Relaxed structures: HZn2BO4

In HZn2BO4, one Zn atom in 8 (site 2 of 2) was replaced by Fe or Cu. All runs used one cell of 32 atoms, in which the atoms and the lattice relaxed.

HZn2BO4 (P21), relaxed in r2SCAN+rVV10 (doubtful: it relaxed to a cell whose proportions differ from the given one's by over 8%):
{"group": "P2_1", "cell": {"a": 5.606, "b": 4.904, "c": 6.507, "beta": 96.16}, "sites": [["B", "2a", 0.3391, 0.9984, 0.1988], ["H", "2a", 0.0181, 0.1866, 0.5265], ["O", "2a", 0.0733, 0.0185, 0.5984], ["O", "2a", 0.1608, 0.1327, 0.0776], ["O", "2a", 0.3602, 0.72, 0.1774], ["O", "2a", 0.487, 0.1319, 0.3479], ["Zn", "2a", 0.0695, 0.4989, 0.1422], ["Zn", "2a", 0.4205, 0.0152, 0.6322]]}

Fe substituting for Zn (site 2 of 2) in HZn2BO4 (P21), 1 in 8, spin-polarized, relaxed in HSE06:
32
Lattice="-5.8255 4.9287 0.1319 -5.8385 -4.9428 0.1586 4.7407 -0.0116 6.8634" pbc="T T T"
O -5.068 -4.275 0.739
O -5.039 0.671 0.721
Zn -5.717 -2.488 1.173
Zn -5.705 2.454 1.16
O -4.131 3.574 1.542
O -4.146 -1.36 1.565
B -4.245 0.007 1.622
B -10.086 -0.002 1.765
O -3.623 -4.239 2.625
O -3.591 0.695 2.612
Zn -2.947 -2.412 2.689
Zn -2.945 2.55 2.696
O -6.829 -2.408 2.791
O -6.823 2.537 2.766
H -0.704 -1.642 3.173
H -6.51 -1.674 3.338
H -0.523 0.821 3.786
H -6.231 0.772 3.962
O -0.193 0.08 4.319
Fe 1.774 0.097 4.374
O -5.912 0.031 4.497
Zn -3.962 0.052 4.467
O -3.308 -1.792 4.559
O -3.306 3.159 4.56
B -2.63 -2.472 5.539
B -2.66 2.46 5.541
O -2.721 -3.839 5.592
O -2.797 1.096 5.627
Zn -1.218 -0.012 6.003
Zn -6.998 -0.052 6.126
O -1.831 -1.805 6.429
O -1.82 3.111 6.409

Fe substituting for Zn (site 2 of 2) in HZn2BO4 (P21), 1 in 8, spin-polarized, relaxed in PBEsol:
32
Lattice="-5.6979 4.9015 0.0192 -5.7045 -4.9099 0.0512 4.7592 -0.0192 6.6908" pbc="T T T"
O -4.901 -4.252 0.587
O -4.868 0.662 0.551
Zn -5.512 -2.472 1.039
Zn -5.497 2.432 1.021
O -3.917 -1.374 1.338
O -3.906 3.53 1.317
B -4.032 -0.001 1.423
B -9.752 -0.011 1.469
O -3.394 -4.228 2.444
O -3.352 0.678 2.41
Zn -2.781 -2.391 2.529
Zn -2.788 2.545 2.545
O -6.548 -2.4 2.7
O -6.537 2.495 2.672
H -0.581 -1.576 3.134
H -6.256 -1.587 3.197
H -0.471 0.899 3.534
H -6.074 0.836 3.604
O -0.181 0.071 4.011
O -5.786 0.018 4.089
Zn -3.848 0.056 4.241
Fe 1.749 0.079 4.238
O -3.273 -1.797 4.37
O -3.291 3.121 4.39
B -2.559 -2.474 5.334
O -2.666 -3.847 5.399
B -2.597 2.431 5.357
O -2.731 1.061 5.458
Zn -1.125 -0.025 5.734
Zn -6.798 -0.054 5.76
O -1.71 -1.808 6.19
O -1.714 3.087 6.184

Fe substituting for Zn (site 2 of 2) in HZn2BO4 (P21), 1 in 8, spin-polarized, relaxed in r2SCAN:
32
Lattice="-5.7035 4.8981 -0.0193 -5.7374 -4.9385 0.0303 4.81 -0.018 6.6855" pbc="T T T"
O -4.859 0.643 0.514
O -4.915 -4.284 0.562
Zn -5.51 -2.493 0.992
Zn -5.484 2.424 0.964
O -3.921 -1.388 1.311
O -3.901 3.529 1.276
B -9.767 -0.041 1.4
B -4.027 -0.017 1.389
O -3.398 -4.258 2.404
O -3.35 0.664 2.371
Zn -2.785 -2.419 2.497
Zn -2.785 2.538 2.507
O -6.577 -2.417 2.629
O -6.549 2.482 2.598
H -6.286 -1.634 3.137
H -0.586 -1.613 3.11
H -0.464 0.859 3.516
H -6.06 0.8 3.565
O -0.165 0.066 4.008
O -5.77 0.009 4.058
Zn -3.834 0.041 4.212
Fe 1.769 0.114 4.265
O -3.264 -1.822 4.352
O -3.267 3.117 4.357
B -2.548 -2.49 5.318
B -2.578 2.426 5.318
O -2.659 -3.859 5.405
O -2.723 1.059 5.43
Zn -6.803 -0.089 5.712
Zn -1.125 -0.03 5.723
O -1.678 3.071 6.132
O -1.687 -1.825 6.153

Fe substituting for Zn (site 2 of 2) in HZn2BO4 (P21), 1 in 8, spin-polarized, relaxed in r2SCAN+rVV10 (doubtful: it relaxed to a cell whose proportions differ from the given one's by over 8%):
32
Lattice="-5.6041 4.8497 -0.1705 -5.6903 -4.9542 -0.0735 4.8964 -0.0264 6.5217" pbc="T T T"
O -4.714 0.587 0.319
O -4.813 -4.321 0.416
Zn -5.351 -2.514 0.81
Zn -5.297 2.377 0.756
O -3.71 3.463 1.027
O -3.752 -1.436 1.093
B -9.532 -0.123 1.07
B -3.861 -0.065 1.181
O -3.235 -4.306 2.215
O -3.171 0.61 2.157
Zn -2.663 -2.456 2.322
Zn -2.648 2.495 2.315
O -6.41 -2.451 2.447
O -6.346 2.413 2.398
H -6.143 -1.637 2.926
H -0.507 -1.603 3.029
H -5.922 0.79 3.23
H -0.392 0.875 3.293
O -5.653 -0.031 3.694
O -0.113 0.055 3.759
Zn -3.739 0.007 3.99
O -3.229 -1.872 4.168
Fe 1.787 0.137 4.18
O -3.21 3.063 4.151
B -2.488 -2.522 5.127
B -2.497 2.378 5.096
O -2.657 1.013 5.238
O -2.625 -3.886 5.266
Zn -6.666 -0.161 5.352
Zn -1.053 -0.063 5.477
O -1.562 -1.863 5.896
O -1.541 3.008 5.86

Cu substituting for Zn (site 2 of 2) in HZn2BO4 (P21), 1 in 8, spin-polarized, relaxed in HSE06:
32
Lattice="-5.7398 4.8774 0.0578 -5.8308 -4.981 0.1894 4.7275 -0.0456 6.854" pbc="T T T"
O -4.925 0.627 0.633
O -5.07 -4.305 0.774
Zn -5.618 2.395 1.093
Zn -5.699 -2.507 1.188
O -4.101 -1.404 1.54
O -4.082 3.542 1.522
B -4.171 -0.034 1.571
B -10.041 -0.076 1.764
O -3.532 0.657 2.568
O -3.697 -4.242 2.709
Zn -2.929 -2.457 2.685
O -6.723 2.393 2.708
Zn -2.921 2.526 2.705
O -6.804 -2.427 2.797
H -0.666 -1.754 3.207
H -6.473 -1.703 3.351
H -0.45 0.603 3.698
H -6.19 0.687 3.908
O -0.117 -0.122 4.246
O -5.856 -0.051 4.441
Zn -3.913 0.016 4.422
Cu 1.772 0.14 4.395
O -3.29 -1.837 4.548
O -3.327 3.103 4.571
O -2.718 -3.91 5.547
B -2.618 -2.535 5.51
B -2.614 2.406 5.504
O -2.703 1.033 5.556
Zn -1.155 -0.118 5.942
Zn -6.923 -0.167 6.078
O -1.807 -1.893 6.406
O -1.755 3.05 6.357

Cu substituting for Zn (site 2 of 2) in HZn2BO4 (P21), 1 in 8, spin-polarized, relaxed in PBEsol:
32
Lattice="-5.6067 4.8376 -0.0523 -5.7101 -4.9615 0.0866 4.746 -0.047 6.7005" pbc="T T T"
O -4.752 0.609 0.463
O -4.905 -4.295 0.614
Zn -5.417 2.362 0.953
Zn -5.506 -2.509 1.059
O -3.891 -1.431 1.334
O -3.863 3.484 1.314
B -3.967 -0.054 1.384
B -9.715 -0.11 1.475
O -3.303 0.629 2.378
O -3.475 -4.242 2.527
Zn -2.772 -2.445 2.536
O -6.445 2.329 2.613
Zn -2.771 2.51 2.571
O -6.536 -2.468 2.712
H -6.23 -1.662 3.211
H -0.551 -1.692 3.164
H -0.41 0.676 3.458
H -6.031 0.734 3.562
O -0.116 -0.129 3.96
O -5.727 -0.079 4.052
Zn -3.798 0.012 4.211
Cu 1.743 0.156 4.297
O -3.254 -1.853 4.376
O -3.307 3.052 4.411
B -2.548 -2.537 5.333
B -2.55 2.373 5.331
O -2.66 -3.916 5.404
O -2.638 0.992 5.404
Zn -6.717 -0.196 5.727
Zn -1.06 -0.129 5.696
O -1.651 3.023 6.149
O -1.691 -1.891 6.192

Cu substituting for Zn (site 2 of 2) in HZn2BO4 (P21), 1 in 8, spin-polarized, relaxed in r2SCAN:
32
Lattice="-5.6017 4.8293 -0.093 -5.7404 -4.995 0.0665 4.7922 -0.0449 6.6777" pbc="T T T"
O -4.736 0.584 0.417
O -4.914 -4.334 0.596
Zn -5.386 2.35 0.889
Zn -5.499 -2.535 1.011
O -3.891 -1.451 1.3
B -3.956 -0.077 1.341
O -3.835 3.473 1.254
B -9.707 -0.156 1.401
O -3.294 0.607 2.33
O -3.461 -4.29 2.488
Zn -2.775 -2.481 2.499
O -6.442 2.312 2.53
Zn -2.756 2.492 2.521
O -6.551 -2.508 2.651
H -0.555 -1.731 3.133
H -6.249 -1.728 3.158
H -0.389 0.662 3.431
H -6.02 0.689 3.51
O -0.089 -0.112 3.946
O -5.712 -0.094 4.009
Zn -3.787 -0.004 4.173
O -3.25 -1.877 4.347
Cu 1.758 0.177 4.302
O -3.277 3.054 4.362
B -2.545 -2.558 5.302
B -2.53 2.369 5.281
O -2.668 -3.932 5.387
O -2.633 0.992 5.365
Zn -6.723 -0.232 5.667
Zn -1.065 -0.141 5.664
O -1.671 -1.914 6.14
O -1.614 3.008 6.082

Cu substituting for Zn (site 2 of 2) in HZn2BO4 (P21), 1 in 8, spin-polarized, relaxed in r2SCAN+rVV10 (doubtful: it relaxed to a cell whose proportions differ from the given one's by over 8%):
32
Lattice="-5.4906 4.7634 -0.2592 -5.7151 -5.0361 -0.0227 4.8836 -0.0605 6.4942" pbc="T T T"
O -4.576 0.504 0.198
O -4.814 -4.402 0.446
Zn -5.187 2.284 0.655
Zn -5.348 -2.591 0.831
O -3.627 3.382 0.989
O -3.738 -1.527 1.091
B -9.475 -0.288 1.067
B -3.793 -0.152 1.128
O -3.119 0.53 2.11
O -3.318 -4.371 2.316
Zn -2.672 -2.55 2.332
O -6.241 2.208 2.296
Zn -2.611 2.421 2.315
O -6.394 -2.612 2.473
H -6.117 -1.799 2.947
H -0.487 -1.739 3.034
H -5.887 0.639 3.147
H -0.317 0.683 3.205
O -5.597 -0.173 3.619
O -0.033 -0.12 3.692
Zn -3.702 -0.054 3.951
O -3.208 2.982 4.136
O -3.228 -1.942 4.165
Cu 1.759 0.2 4.218
B -2.442 2.303 5.041
B -2.496 -2.611 5.109
O -2.645 -3.978 5.239
O -2.574 0.93 5.173
Zn -6.59 -0.349 5.278
Zn -1.004 -0.2 5.403
O -1.457 2.926 5.773
O -1.554 -1.975 5.876
